Relaxed structures: Al3PAs2

Biaxial strain was applied to Al3PAs2 in the (001) plane. Positive strain is tensile. The atoms and the rest of the lattice relaxed, so that the only stress is the imposed one.

Al3PAs2 (Imm2), -3% biaxial strain in the (001) plane, relaxed in r2SCAN (VASP):
{"group": "Imm2", "cell": {"a": 3.848, "b": 11.537, "c": 5.761}, "sites": [["Al", "2a", 0, 0, 0.9895], ["Al", "4d", 0, 0.3374, 0.0052], ["As", "4d", 0, 0.1658, 0.2496], ["P", "2b", 0, 0.5, 0.2509]]}

Al3PAs2 (Imm2), -3% biaxial strain in the (001) plane, relaxed in PBEsol (GPAW):
{"group": "Imm2", "cell": {"a": 3.853, "b": 11.551, "c": 5.776}, "sites": [["Al", "2a", 0, 0, 0.0108], ["Al", "4d", 0, 0.3376, 0.9947], ["As", "4d", 0, 0.1658, 0.7505], ["P", "2b", 0, 0.5, 0.7488]]}

Al3PAs2 (Imm2), -1.5% biaxial strain in the (001) plane, relaxed in r2SCAN (VASP):
{"group": "Imm2", "cell": {"a": 3.907, "b": 11.715, "c": 5.684}, "sites": [["Al", "2a", 0, 0, 0.9895], ["Al", "4d", 0, 0.3374, 0.0053], ["As", "4d", 0, 0.1659, 0.2496], ["P", "2b", 0, 0.5, 0.2509]]}

Al3PAs2 (Imm2), -1.5% biaxial strain in the (001) plane, relaxed in PBEsol (GPAW):
{"group": "Imm2", "cell": {"a": 3.913, "b": 11.729, "c": 5.694}, "sites": [["Al", "2a", 0, 0, 0.0109], ["Al", "4d", 0, 0.3376, 0.9946], ["As", "4d", 0, 0.1659, 0.7506], ["P", "2b", 0, 0.5, 0.7488]]}

Al3PAs2 (Imm2), +1.5% biaxial strain in the (001) plane, relaxed in r2SCAN (VASP):
{"group": "Imm2", "cell": {"a": 4.026, "b": 12.072, "c": 5.522}, "sites": [["Al", "2a", 0, 0, 0.9893], ["Al", "4d", 0, 0.3375, 0.0053], ["As", "4d", 0, 0.166, 0.2495], ["P", "2b", 0, 0.5, 0.251]]}

Al3PAs2 (Imm2), +1.5% biaxial strain in the (001) plane, relaxed in PBEsol (GPAW):
{"group": "Imm2", "cell": {"a": 4.032, "b": 12.087, "c": 5.521}, "sites": [["Al", "2a", 0, 0, 0.9889], ["Al", "4d", 0, 0.3377, 0.0055], ["As", "4d", 0, 0.166, 0.2494], ["P", "2b", 0, 0.5, 0.2513]]}

Al3PAs2 (Imm2), +3% biaxial strain in the (001) plane, relaxed in r2SCAN (VASP):
{"group": "Imm2", "cell": {"a": 4.086, "b": 12.251, "c": 5.437}, "sites": [["Al", "2a", 0, 0, 0.9892], ["Al", "4d", 0, 0.3375, 0.0054], ["As", "4d", 0, 0.1661, 0.2495], ["P", "2b", 0, 0.5, 0.251]]}

Al3PAs2 (Imm2), +3% biaxial strain in the (001) plane, relaxed in PBEsol (GPAW):
{"group": "Imm2", "cell": {"a": 4.092, "b": 12.265, "c": 5.43}, "sites": [["Al", "2a", 0, 0, 0.9888], ["Al", "4d", 0, 0.3377, 0.0056], ["As", "4d", 0, 0.1661, 0.2494], ["P", "2b", 0, 0.5, 0.2514]]}

Al3PAs2 (Imm2), +3% biaxial strain in the (001) plane, other dimensions held, relaxed in r2SCAN (VASP):
{"group": "Imm2", "cell": {"a": 4.086, "b": 12.251, "c": 5.604}, "sites": [["Al", "2a", 0, 0, 0.9895], ["Al", "4d", 0, 0.3375, 0.0053], ["As", "4d", 0, 0.166, 0.2497], ["P", "2b", 0, 0.5, 0.2506]]}

Al3PAs2 (Imm2), +3% biaxial strain in the (001) plane, other dimensions held, relaxed in PBEsol (GPAW):
{"group": "Imm2", "cell": {"a": 4.092, "b": 12.265, "c": 5.609}, "sites": [["Al", "2a", 0, 0, 0.989], ["Al", "4d", 0, 0.3377, 0.0054], ["As", "4d", 0, 0.166, 0.2496], ["P", "2b", 0, 0.5, 0.2509]]}
